Computed properties of Cu2ZnSiSSe3 (P1)

This crystal was modelled from Cu2ZnSnSSe3 (P1) by replacing Sn by Si.

How was it computed?
We optimised the atoms and lattice with plane-wave r2SCAN in VASP. We then ran rev-vdW-DF2+U (VASP; U = 5.2 eV on Cu d, U = 7.5 eV on Zn d) on the result. For comparison we relaxed it with PBEsol (GPAW).

Computing times, on virtual CPUs of a shared Intel Xeon server
Method | k-points | One run
r2SCAN (VASP) | 5×5×5 | not given
PBEsol (GPAW) | 5×5×5 | 7.7 min on 2 CPUs
rev-vdW-DF2+U (VASP) | 5×5×5 | not given
One run is the wall time to compute the 8-atom cell from scratch, at fixed geometry with those k-points, plus any analysis of its bands, orbitals and charges, which differs between methods.

The formation energy's elemental references include the S8 molecule.

Where are the atoms?
data_Cu2ZnSiSSe3
_symmetry_space_group_name_H-M 'P1'
_symmetry_Int_Tables_number 1
_cell_length_a 5.481
_cell_length_b 5.489
_cell_length_c 6.612
_cell_angle_alpha 114.14
_cell_angle_beta 114.01
_cell_angle_gamma 90.31
loop_
_atom_site_label
_atom_site_fract_x
_atom_site_fract_y
_atom_site_fract_z
S1 0.3843 0.38 0.2378
Cu1 0.0214 0.0166 0.0131
Cu2 0.7269 0.2555 0.4852
Zn1 0.2554 0.7378 0.4946
Se1 0.8571 0.8636 0.245
Se2 0.1321 0.6129 0.7593
Se3 0.6265 0.1398 0.7604
Si1 0.4963 0.4938 0.0046

What does the calculation predict?
Band gap (eV): r2SCAN gives 1.34, PBEsol gives 0.84, rev-vdW-DF2+U gives 1.40
Formation energy (eV/atom): r2SCAN gives −0.540, PBEsol gives −0.435
Volume per atom (Å³): r2SCAN gives 20.28, PBEsol gives 20.00
Harmonic-mean electron mass (m_e): r2SCAN gives 0.160, PBEsol gives 0.115, rev-vdW-DF2+U gives 0.147

In r2SCAN the gap is direct; the valence edge is mainly Cu d and Se p. mBJ in the program VASP has no result, as it failed a test of convergence.

What is known of its stability?
At 0 K, the machine-learned potential PET-MAD-S 1.6 finds no imaginary vibration in a supercell of 64 atoms.